Relaxed structures: AlNbO4

Biaxial strain was applied to AlNbO4 in the (010) plane. Positive strain is tensile. Indices refer to the conventional cell of the ordered crystal (Cmmm). On the tetragonal axes of the simpler crystal in which Al and Nb aren't told apart, (010) is of the type {110}. The atoms and the rest of the lattice relaxed, so that the only stress is the imposed one.

AlNbO4 (Cmmm), +0.8% biaxial strain in the (010) plane, relaxed in PBE (VASP):
{"group": "Cmmm", "cell": {"a": 6.483, "b": 6.551, "c": 3.019}, "sites": [["Al", "2c", 0, 0.5, 0.5], ["Nb", "2a", 0, 0, 0], ["O", "4g", 0.1928, 0.5, 0], ["O", "4j", 0, 0.2002, 0.5]]}

AlNbO4 (Cmmm), +1.6% biaxial strain in the (010) plane, relaxed in PBE (VASP):
{"group": "Cmmm", "cell": {"a": 6.517, "b": 6.535, "c": 3.043}, "sites": [["Al", "2c", 0, 0.5, 0.5], ["Nb", "2a", 0, 0, 0], ["O", "4h", 0.2002, 0, 0.5], ["O", "4i", 0, 0.3063, 0]]}

AlNbO4 (Cmmm), +2.4% biaxial strain in the (010) plane, relaxed in PBE (VASP):
{"group": "Cmmm", "cell": {"a": 6.483, "b": 6.586, "c": 3.067}, "sites": [["Al", "2c", 0, 0.5, 0.5], ["Nb", "2a", 0, 0, 0], ["O", "4h", 0.2001, 0, 0.5], ["O", "4i", 0, 0.3053, 0]]}

AlNbO4 (Cmmm), +2.4% biaxial strain in the (010) plane, relaxed in r2SCAN (GPAW):
{"group": "Cmmm", "cell": {"a": 6.405, "b": 6.529, "c": 3.055}, "sites": [["Al", "2c", 0, 0.5, 0.5], ["Nb", "2a", 0, 0, 0], ["O", "4h", 0.2003, 0, 0.5], ["O", "4i", 0, 0.3049, 0]]}

AlNbO4 (Cmmm), +2.4% biaxial strain in the (010) plane, other dimensions held, relaxed in PBE (VASP):
{"group": "Cmmm", "cell": {"a": 6.585, "b": 6.586, "c": 3.067}, "sites": [["Al", "2c", 0, 0.5, 0.5], ["Nb", "2a", 0, 0, 0], ["O", "4h", 0.1984, 0, 0.5], ["O", "4i", 0, 0.3062, 0]]}
